Relaxed structures: Ta3TiVC5

One point defect at a time was put into Ta3TiVC5: C vacancy (site 4 of 5); Ta vacancy (site 2 of 3). The perfect cell has 40 atoms. Its lattice was held, and the atoms relaxed.

A neutral C vacancy (site 4 of 5) in Ta3TiVC5 (R3m), 40-atom cell, relaxed in r2SCAN (doubtful: the cells may differ in a second way, such as a distortion that only some of them made, so their differences needn't come from the stated change):
{"group": "R3m", "cell": {"a": 6.216, "c": 37.715}, "sites": [["C", "3a", 0, 0, 0.0987], ["C", "3a", 0, 0, 0.3001], ["C", "3a", 0, 0, 0.5], ["C", "3a", 0, 0, 0.7026], ["C", "9b", 0.0001, 0.5001, 0.7025], ["C", "9b", 0.0004, 0.5002, 0.3011], ["C", "9b", 0.0029, 0.5015, 0.4996], ["C", "9b", 0.1668, 0.3336, 0.4311], ["C", "9b", 0.167, 0.334, 0.2322], ["Ta", "3a", 0, 0, 0.0026], ["Ta", "3a", 0, 0, 0.5985], ["Ta", "3a", 0, 0, 0.7988], ["Ta", "9b", 0.0001, 0.5001, 0.0022], ["Ta", "9b", 0.0036, 0.5018, 0.7984], ["Ta", "9b", 0.1699, 0.3399, 0.9336], ["Ti", "3a", 0, 0, 0.2], ["Ti", "9b", 0.0119, 0.5059, 0.1984], ["V", "3a", 0, 0, 0.4003], ["V", "9b", 0.1755, 0.3511, 0.7341]]}

A neutral Ta vacancy (site 2 of 3) in Ta3TiVC5 (R3m), 40-atom cell, relaxed in r2SCAN:
{"group": "R3m", "cell": {"a": 6.216, "c": 37.715}, "sites": [["C", "3a", 0, 0, 0.0978], ["C", "3a", 0, 0, 0.301], ["C", "3a", 0, 0, 0.4987], ["C", "3a", 0, 0, 0.7031], ["C", "3a", 0, 0, 0.8984], ["C", "9b", 0.002, 0.501, 0.0977], ["C", "9b", 0.1672, 0.3344, 0.2327], ["C", "9b", 0.1675, 0.3349, 0.6343], ["C", "9b", 0.1679, 0.3359, 0.0362], ["C", "9b", 0.1718, 0.3437, 0.8335], ["Ta", "3a", 0, 0, 0.0045], ["Ta", "3a", 0, 0, 0.5987], ["Ta", "9b", 0.0011, 0.5006, 0.5997], ["Ta", "9b", 0.0012, 0.5006, 0.7982], ["Ta", "9b", 0.1688, 0.3377, 0.3355], ["Ti", "3a", 0, 0, 0.1991], ["Ti", "9b", 0.1703, 0.3405, 0.5306], ["V", "3a", 0, 0, 0.3973], ["V", "9b", 0.0249, 0.5125, 0.4025]]}

A neutral Ta vacancy (site 2 of 3) in Ta3TiVC5 (R3m), 40-atom cell, relaxed in PBEsol:
{"group": "R3m", "cell": {"a": 6.179, "c": 37.475}, "sites": [["C", "3a", 0, 0, 0.1018], ["C", "3a", 0, 0, 0.2967], ["C", "3a", 0, 0, 0.5011], ["C", "3a", 0, 0, 0.699], ["C", "3a", 0, 0, 0.9026], ["C", "9b", 0, 0.5, 0.9022], ["C", "9b", 0.0007, 0.5003, 0.1011], ["C", "9b", 0.0014, 0.5007, 0.699], ["C", "9b", 0.0017, 0.5009, 0.2967], ["C", "9b", 0.0083, 0.5041, 0.5001], ["Ta", "3a", 0, 0, 0.4011], ["Ta", "3a", 0, 0, 0.9959], ["Ta", "9b", 0.0033, 0.5017, 0.9977], ["Ta", "9b", 0.1672, 0.3344, 0.7338], ["Ta", "9b", 0.1673, 0.3345, 0.535], ["Ti", "3a", 0, 0, 0.8008], ["Ti", "9b", 0.006, 0.503, 0.8025], ["V", "3a", 0, 0, 0.6021], ["V", "9b", 0.1773, 0.3547, 0.9312]]}
